Relaxed structures: Y2CdS4

Biaxial strain was applied to Y2CdS4 in the (001) plane. Positive strain is tensile. Indices refer to the conventional cell of the ordered crystal (Fd-3m). The atoms and the rest of the lattice relaxed, so that the only stress is the imposed one.

Y2CdS4 (Fd-3m), relaxed in LDA (VASP):
{"group": "Fd-3m", "origin": 2, "cell": {"a": 11.042}, "sites": [["Cd", "8a", 0.125, 0.125, 0.125], ["S", "32e", 0.0065, 0.0065, 0.7435], ["Y", "16d", 0, 0, 0.5]]}

Y2CdS4 (Fd-3m), -3% biaxial strain in the (001) plane, relaxed in r2SCAN (our DFT code):
{"group": "I4_1/amd", "origin": 2, "cell": {"a": 7.716, "c": 11.648}, "sites": [["Cd", "4b", 0, 0.25, 0.375], ["S", "16h", 0, 0.0042, 0.7645], ["Y", "8c", 0, 0, 0]]}

Y2CdS4 (Fd-3m), -3% biaxial strain in the (001) plane, relaxed in PBEsol (our DFT code):
{"group": "I4_1/amd", "origin": 2, "cell": {"a": 7.636, "c": 11.539}, "sites": [["Cd", "4b", 0, 0.25, 0.375], ["S", "16h", 0, 0.0034, 0.7648], ["Y", "8c", 0, 0, 0]]}

Y2CdS4 (Fd-3m), -3% biaxial strain in the (001) plane, relaxed in LDA (CP2K):
{"group": "I4_1/amd", "origin": 2, "cell": {"a": 7.569, "c": 11.454}, "sites": [["Cd", "4b", 0, 0.25, 0.375], ["S", "16h", 0, 0.0041, 0.7658], ["Y", "8c", 0, 0, 0]]}

Y2CdS4 (Fd-3m), -1.5% biaxial strain in the (001) plane, relaxed in r2SCAN (our DFT code):
{"group": "I4_1/amd", "origin": 2, "cell": {"a": 7.835, "c": 11.454}, "sites": [["Cd", "4b", 0, 0.25, 0.375], ["S", "16h", 0, 0.009, 0.7608], ["Y", "8c", 0, 0, 0]]}

Y2CdS4 (Fd-3m), -1.5% biaxial strain in the (001) plane, relaxed in PBEsol (our DFT code):
{"group": "I4_1/amd", "origin": 2, "cell": {"a": 7.754, "c": 11.341}, "sites": [["Cd", "4b", 0, 0.25, 0.375], ["S", "16h", 0, 0.0084, 0.7609], ["Y", "8c", 0, 0, 0]]}

Y2CdS4 (Fd-3m), -1.5% biaxial strain in the (001) plane, relaxed in LDA (CP2K):
{"group": "I4_1/amd", "origin": 2, "cell": {"a": 7.686, "c": 11.252}, "sites": [["Cd", "4b", 0, 0.25, 0.375], ["S", "16h", 0, 0.0093, 0.7617], ["Y", "8c", 0, 0, 0]]}

Y2CdS4 (Fd-3m), +1.5% biaxial strain in the (001) plane, relaxed in r2SCAN (our DFT code):
{"group": "I4_1/amd", "origin": 2, "cell": {"a": 8.074, "c": 11.033}, "sites": [["Cd", "4b", 0, 0.25, 0.375], ["S", "16h", 0, 0.0183, 0.7526], ["Y", "8c", 0, 0, 0]]}

Y2CdS4 (Fd-3m), +1.5% biaxial strain in the (001) plane, relaxed in PBEsol (our DFT code):
{"group": "I4_1/amd", "origin": 2, "cell": {"a": 7.99, "c": 10.911}, "sites": [["Cd", "4b", 0, 0.25, 0.375], ["S", "16h", 0, 0.0181, 0.7522], ["Y", "8c", 0, 0, 0]]}

Y2CdS4 (Fd-3m), +1.5% biaxial strain in the (001) plane, relaxed in LDA (CP2K):
{"group": "I4_1/amd", "origin": 2, "cell": {"a": 7.92, "c": 10.808}, "sites": [["Cd", "4b", 0, 0.25, 0.375], ["S", "16h", 0, 0.0194, 0.7525], ["Y", "8c", 0, 0, 0]]}

Y2CdS4 (Fd-3m), +3% biaxial strain in the (001) plane, relaxed in r2SCAN (our DFT code):
{"group": "I4_1/amd", "origin": 2, "cell": {"a": 8.193, "c": 10.804}, "sites": [["Cd", "4b", 0, 0.25, 0.375], ["S", "16h", 0, 0.0227, 0.7481], ["Y", "8c", 0, 0, 0]]}

Y2CdS4 (Fd-3m), +3% biaxial strain in the (001) plane, relaxed in PBEsol (our DFT code):
{"group": "I4_1/amd", "origin": 2, "cell": {"a": 8.108, "c": 10.676}, "sites": [["Cd", "4b", 0, 0.25, 0.375], ["S", "16h", 0, 0.0228, 0.7473], ["Y", "8c", 0, 0, 0]]}

Y2CdS4 (Fd-3m), +3% biaxial strain in the (001) plane, relaxed in LDA (VASP):
{"group": "I4_1/amd", "origin": 2, "cell": {"a": 8.042, "c": 10.573}, "sites": [["Cd", "4b", 0, 0.25, 0.375], ["S", "16h", 0, 0.0227, 0.7466], ["Y", "8c", 0, 0, 0]]}

Y2CdS4 (Fd-3m), +3% biaxial strain in the (001) plane, other dimensions held, relaxed in r2SCAN (our DFT code):
{"group": "I4_1/amd", "origin": 2, "cell": {"a": 8.193, "c": 11.249}, "sites": [["Cd", "4b", 0, 0.25, 0.375], ["S", "16h", 0, 0.019, 0.7545], ["Y", "8c", 0, 0, 0]]}

Y2CdS4 (Fd-3m), +3% biaxial strain in the (001) plane, other dimensions held, relaxed in PBEsol (our DFT code):
{"group": "I4_1/amd", "origin": 2, "cell": {"a": 8.108, "c": 11.132}, "sites": [["Cd", "4b", 0, 0.25, 0.375], ["S", "16h", 0, 0.0188, 0.7541], ["Y", "8c", 0, 0, 0]]}

Y2CdS4 (Fd-3m), +3% biaxial strain in the (001) plane, other dimensions held, relaxed in LDA (CP2K):
{"group": "I4_1/amd", "origin": 2, "cell": {"a": 8.037, "c": 11.035}, "sites": [["Cd", "4b", 0, 0.25, 0.375], ["S", "16h", 0, 0.02, 0.7546], ["Y", "8c", 0, 0, 0]]}
